Relaxed structures: TaNb2N3

In TaNb2N3, every N atom was replaced by C or P. Each began in the structure of TaNb2N3, and the atoms and the lattice relaxed within its symmetry.

TaNb2C3 (P-6m2), relaxed in PBEsol (VASP):
{"group": "P-6m2", "cell": {"a": 3.025, "c": 8.582}, "sites": [["C", "1d", "1/3", "2/3", 0.5], ["C", "2h", "1/3", "2/3", 0.1661], ["Nb", "2i", "2/3", "1/3", 0.3335], ["Ta", "1e", "2/3", "1/3", 0]]}

TaNb2P3 (P-6m2), relaxed in PBEsol (VASP):
{"group": "P-6m2", "cell": {"a": 3.289, "c": 9.959}, "sites": [["Nb", "2i", "2/3", "1/3", 0.3333], ["P", "1d", "1/3", "2/3", 0.5], ["P", "2h", "1/3", "2/3", 0.1669], ["Ta", "1e", "2/3", "1/3", 0]]}

TaNb2C3 (P-6m2), held on the lattice of TaNb2N3, relaxed in PBEsol (VASP):
{"group": "P-6m2", "cell": {"a": 2.931, "c": 8.587}, "sites": [["C", "1d", "1/3", "2/3", 0.5], ["C", "2h", "1/3", "2/3", 0.1665], ["Nb", "2i", "2/3", "1/3", 0.3335], ["Ta", "1e", "2/3", "1/3", 0]]}
